Relaxed structures: Ba2CaCr2O6

One point defect at a time was put into Ba2CaCr2O6: O vacancy (next to 1 Cr); Cr vacancy; Ba vacancy. The perfect cell has 44 atoms. Its lattice was held, and the atoms relaxed.

Ba2CaCr2O6 (I4/mmm), spin-polarized, relaxed in r2SCAN:
{"group": "I4/mmm", "cell": {"a": 3.919, "c": 20.146}, "sites": [["Ba", "4e", 0, 0, 0.1776], ["Ca", "2a", 0, 0, 0], ["Cr", "4e", 0, 0, 0.4082], ["O", "4e", 0, 0, 0.3143], ["O", "8g", 0, 0.5, 0.0758]]}

Ba2CaCr2O6 (I4/mmm), spin-polarized, relaxed in PBEsol:
{"group": "I4/mmm", "cell": {"a": 3.877, "c": 19.96}, "sites": [["Ba", "4e", 0, 0, 0.1777], ["Ca", "2a", 0, 0, 0], ["Cr", "4e", 0, 0, 0.4083], ["O", "4e", 0, 0, 0.3138], ["O", "8g", 0, 0.5, 0.0759]]}

Ba2CaCr2O6 (I4/mmm), spin-polarized, relaxed in HSE06:
{"group": "I4/mmm", "cell": {"a": 3.914, "c": 20.184}, "sites": [["Ba", "4e", 0, 0, 0.1775], ["Ca", "2a", 0, 0, 0], ["Cr", "4e", 0, 0, 0.4074], ["O", "4e", 0, 0, 0.3143], ["O", "8g", 0, 0.5, 0.0762]]}

A neutral O vacancy (next to 1 Cr) in Ba2CaCr2O6 (I4/mmm), 44-atom cell, spin-polarized, relaxed in r2SCAN:
43
Lattice="-7.8383 0 0 0 7.8383 0 1.9596 1.9596 -10.0729" pbc="T T T"
Ca 1.954 5.884 -10.068
Ca -1.954 9.793 -10.068
O -1.96 3.921 -8.551
O -3.917 5.878 -8.551
O -0.002 5.873 -8.552
O -1.965 7.836 -8.552
O -3.921 1.96 -8.545
O 0.001 1.965 -8.546
O -5.878 3.918 -8.545
O -5.873 7.84 -8.546
Cr 0.004 7.842 -8.255
Cr -3.923 3.915 -8.221
Cr 0.004 3.915 -8.223
Cr -3.923 7.842 -8.223
Ba -1.955 5.883 -6.603
Ba -5.883 1.956 -6.505
Ba -1.956 1.956 -6.495
Ba -5.882 5.882 -6.495
O -3.912 3.927 -6.322
O -0.007 3.927 -6.322
O -3.911 7.831 -6.322
O -0.007 7.831 -6.342
O -1.958 1.958 -3.753
O -5.88 5.88 -3.753
O -5.88 1.958 -3.744
Ba -3.937 3.901 -3.556
Ba 0.018 7.856 -3.552
Ba 0.017 3.902 -3.549
Ba -3.936 7.856 -3.549
Cr -1.959 1.959 -1.854
Cr -5.879 5.879 -1.854
Cr -5.879 1.959 -1.843
Cr -1.959 5.88 -1.654
O -3.923 1.96 -1.541
O 0.004 1.959 -1.536
O -5.879 3.915 -1.541
O -1.96 3.9 -1.544
O -3.938 5.879 -1.544
O 0.02 5.879 -1.539
O -5.879 7.843 -1.536
O -1.959 7.858 -1.539
Ca -3.914 3.924 -0.02
Ca -0.005 7.833 0.001

A neutral O vacancy (next to 1 Cr) in Ba2CaCr2O6 (I4/mmm), 44-atom cell, spin-polarized, relaxed in PBEsol:
43
Lattice="-7.7541 0 0 0 7.7541 0 1.9385 1.9385 -9.98" pbc="T T T"
Ca -1.936 1.937 -9.965
Ca 1.936 1.936 -9.97
Ca -5.817 5.818 -9.965
O -3.878 1.938 -8.461
O 0.001 1.946 -8.468
O -5.816 3.876 -8.461
O -1.938 3.882 -8.465
O -3.872 5.816 -8.465
O -0.004 5.809 -8.471
O -1.945 7.75 -8.471
O -5.808 7.756 -8.468
Cr 0.004 7.758 -8.182
Cr -3.881 3.874 -8.143
Cr 0.004 3.874 -8.141
Cr -3.881 7.759 -8.141
Ba -5.819 1.935 -6.451
Ba -1.934 5.82 -6.538
Ba -1.935 1.937 -6.44
Ba -5.818 5.819 -6.44
O -0.009 7.745 -6.27
O -3.865 3.889 -6.241
O -0.01 3.889 -6.241
O -3.866 7.744 -6.241
O -5.818 1.936 -3.715
O -1.937 1.936 -3.723
O -5.818 5.817 -3.723
Ba -3.903 3.851 -3.533
Ba 0.024 3.852 -3.527
Ba -3.902 7.778 -3.527
Ba 0.024 7.778 -3.533
Cr -5.817 1.937 -1.812
Cr -1.938 1.937 -1.832
Cr -5.817 5.816 -1.832
Cr -1.938 5.816 -1.661
O -1.939 3.884 -1.563
O -3.87 5.815 -1.563
O -0.008 5.816 -1.56
O -1.938 7.746 -1.56
O -3.873 1.937 -1.515
O -0.005 1.937 -1.512
O -5.817 3.881 -1.515
O -5.817 7.749 -1.512
Ca -3.875 3.879 -0.008

A neutral Cr vacancy in Ba2CaCr2O6 (I4/mmm), 44-atom cell, spin-polarized, relaxed in r2SCAN:
43
Lattice="-7.8383 0 0 0 7.8383 0 1.9596 1.9596 -10.0729" pbc="T T T"
Ca -1.948 5.89 -10.067
Ca 1.948 5.889 -10.07
Ca -1.949 9.786 -10.07
Ca 1.948 9.787 -10.06
O -3.92 1.958 -8.58
O -5.881 3.919 -8.58
O -1.956 3.906 -8.59
O -3.932 5.882 -8.59
O 0.003 1.948 -8.484
O 0.018 5.892 -8.499
O -5.89 7.841 -8.484
O -1.946 7.857 -8.499
Cr -3.923 3.915 -8.256
Cr 0.004 3.916 -8.237
Cr -3.923 7.843 -8.237
Cr 0.004 7.842 -8.184
Ba -5.876 1.962 -6.468
Ba -1.962 1.963 -6.506
Ba -5.876 5.877 -6.506
Ba -1.965 5.873 -6.543
O -3.929 3.909 -6.372
O 0.01 3.913 -6.352
O -3.926 7.848 -6.352
O 0.008 7.846 -6.303
O -1.966 5.872 -4.026
O -5.878 1.96 -3.822
O -1.961 1.959 -3.689
O -5.88 5.877 -3.689
Ba -3.803 4.035 -3.532
Ba -0.118 4.035 -3.536
Ba -3.803 7.721 -3.536
Ba -0.12 7.719 -3.532
Cr -5.879 1.959 -2.034
Cr -1.96 1.96 -1.891
Cr -5.879 5.878 -1.891
O -3.975 1.96 -1.679
O 0.056 1.962 -1.676
O -5.878 3.863 -1.679
O -5.876 7.894 -1.676
O -1.959 0.315 -1.277
O -1.962 3.607 -1.286
O -7.523 5.88 -1.277
O -4.231 5.876 -1.286

A neutral Cr vacancy in Ba2CaCr2O6 (I4/mmm), 44-atom cell, spin-polarized, relaxed in PBEsol:
43
Lattice="-7.7541 0 0 0 7.7541 0 1.9385 1.9385 -9.98" pbc="T T T"
Ca 1.928 9.682 -9.975
O -3.878 1.934 -8.49
O -5.82 3.876 -8.49
O -1.933 3.862 -8.502
O -3.892 5.821 -8.502
O 0.002 1.929 -8.414
O 0.019 5.827 -8.429
O -5.825 7.756 -8.414
O -1.928 7.773 -8.429
Cr -3.882 3.872 -8.179
Cr 0.005 3.873 -8.15
Cr -3.881 7.759 -8.15
Cr 0.004 7.758 -8.102
Ba -1.946 5.809 -6.481
Ba -5.812 1.942 -6.389
Ba -1.943 1.943 -6.443
Ba -5.811 5.811 -6.443
O -3.887 3.867 -6.303
O 0.01 3.87 -6.28
O -3.884 7.764 -6.28
O 0.007 7.761 -6.241
O -1.943 5.811 -4.002
O -5.815 1.939 -3.787
O -1.939 1.937 -3.669
O -5.817 5.815 -3.669
Ba -3.766 3.988 -3.496
Ba -0.112 3.988 -3.5
Ba -3.766 7.642 -3.5
Ba -0.113 7.641 -3.496
Cr -5.816 1.938 -1.979
Cr -1.939 1.938 -1.878
Cr -5.816 5.815 -1.878
O -3.916 1.94 -1.643
O 0.04 1.942 -1.639
O -5.814 3.838 -1.643
O -5.813 7.794 -1.639
O -1.937 0.281 -1.301
O -1.941 3.599 -1.311
O -7.473 5.817 -1.301
O -4.155 5.813 -1.311
Ca -3.866 3.888 -0.004
Ca -0.011 3.886 -0.009
Ca -3.868 7.743 -0.009

A neutral Cr vacancy in Ba2CaCr2O6 (I4/mmm), 44-atom cell, spin-polarized, relaxed in HSE06:
43
Lattice="-7.8273 0 0 0 7.8273 0 1.9568 1.9568 -10.0921" pbc="T T T"
Ca -1.937 5.891 -10.058
Ca 1.937 5.89 -10.056
Ca -1.937 9.764 -10.056
Ca 1.938 9.765 -10.058
O -3.915 1.957 -8.596
O -5.87 3.912 -8.596
O -1.955 3.902 -8.604
O -3.925 5.872 -8.604
O 0.003 1.949 -8.49
O 0.018 5.882 -8.502
O -5.879 7.83 -8.49
O -1.946 7.845 -8.502
Cr -3.916 3.911 -8.26
Cr 0.004 3.912 -8.235
Cr -3.915 7.831 -8.235
Cr 0.004 7.831 -8.169
Ba -1.962 5.865 -6.562
Ba -5.868 1.959 -6.516
Ba -1.957 1.959 -6.534
Ba -5.868 5.87 -6.534
O -3.926 3.901 -6.37
O 0.014 3.905 -6.342
O -3.923 7.841 -6.342
O 0.012 7.839 -6.279
O -1.966 5.861 -4.028
O -5.868 1.959 -3.795
O -1.959 1.957 -3.692
O -5.87 5.868 -3.692
Ba -0.122 4.034 -3.557
Ba -3.775 4.052 -3.554
Ba -3.793 7.705 -3.557
Ba -0.144 7.683 -3.556
Cr -5.872 1.956 -2.084
Cr -1.958 1.957 -1.91
Cr -5.87 5.869 -1.91
O 0.081 1.945 -1.729
O -3.996 1.971 -1.732
O -5.857 3.831 -1.732
O -5.883 7.909 -1.729
O -1.962 0.34 -1.274
O -1.955 3.576 -1.281
O -7.488 5.865 -1.274
O -4.251 5.872 -1.281

A neutral Ba vacancy in Ba2CaCr2O6 (I4/mmm), 44-atom cell, spin-polarized, relaxed in r2SCAN:
43
Lattice="-7.8383 0 0 0 7.8383 0 1.9596 1.9596 -10.0729" pbc="T T T"
Ca -5.869 1.969 -10.036
Ca -1.97 5.869 -9.993
O -1.966 3.894 -8.602
O -3.945 5.873 -8.602
O 0.031 5.875 -8.606
O -1.964 7.869 -8.606
O -3.909 1.973 -8.54
O -0.007 1.976 -8.547
O -5.865 3.929 -8.54
O -5.862 7.832 -8.547
Cr -3.87 3.968 -8.152
Cr -0.052 3.966 -8.161
Cr -3.873 7.786 -8.161
Cr -0.056 7.782 -8.167
Ba -5.88 1.958 -6.523
Ba -1.956 1.956 -6.483
Ba -5.883 5.882 -6.483
O -3.969 3.869 -6.361
O 0.059 3.868 -6.362
O -3.97 7.898 -6.362
O 0.063 7.901 -6.361
O -5.882 1.957 -3.749
O -1.96 1.957 -3.725
O -5.881 5.878 -3.725
Ba -3.887 3.951 -3.612
Ba -0.037 3.953 -3.63
O -1.959 5.879 -3.581
Ba -3.885 7.801 -3.63
Ba -0.036 7.803 -3.624
Cr -5.88 1.959 -1.884
Cr -1.963 1.959 -1.844
Cr -5.88 5.876 -1.844
Cr -1.962 5.876 -1.772
O -3.924 1.957 -1.564
O 0.001 1.956 -1.554
O -5.881 3.915 -1.564
O -5.882 7.839 -1.554
O -1.96 3.914 -1.519
O -3.924 5.878 -1.519
O 0.001 5.879 -1.511
O -1.959 7.84 -1.511
Ca -3.932 0.01 -0.002
Ca -7.828 3.907 -0.002

A neutral Ba vacancy in Ba2CaCr2O6 (I4/mmm), 44-atom cell, spin-polarized, relaxed in PBEsol:
43
Lattice="-7.7541 0 0 0 7.7541 0 1.9385 1.9385 -9.98" pbc="T T T"
Ca -1.952 1.948 -9.977
Ca -5.806 5.802 -9.977
Ca -5.805 1.949 -9.935
Ca -1.945 5.809 -9.901
O -3.87 1.944 -8.479
O -5.81 3.884 -8.479
O -1.94 3.851 -8.53
O -3.903 5.814 -8.53
O 0.028 5.816 -8.473
O -1.938 7.782 -8.473
O -0.005 1.942 -8.441
O -5.812 7.749 -8.441
Cr -3.825 3.929 -8.086
Cr -0.05 3.926 -8.106
Cr -3.828 7.704 -8.106
Cr -0.048 7.707 -8.123
Ba -5.82 1.934 -6.465
Ba -1.924 1.921 -6.43
Ba -5.833 5.83 -6.43
O -3.927 3.827 -6.303
O 0.068 3.826 -6.3
O -3.928 7.823 -6.3
O 0.068 7.822 -6.293
O -5.819 1.935 -3.719
O -1.939 1.936 -3.694
O -5.819 5.815 -3.694
Ba -3.846 3.908 -3.587
Ba -0.037 3.911 -3.609
Ba -3.843 7.717 -3.609
Ba -0.036 7.718 -3.606
O -1.943 5.811 -3.547
Cr -5.817 1.937 -1.87
Cr -1.938 1.936 -1.823
Cr -5.818 5.816 -1.823
Cr -1.937 5.817 -1.742
O -3.884 1.938 -1.554
O -5.816 3.87 -1.554
O 0.003 1.938 -1.549
O -1.946 3.87 -1.493
O -3.884 5.809 -1.493
O 0.002 5.812 -1.495
O -5.816 7.757 -1.549
O -1.943 7.756 -1.495
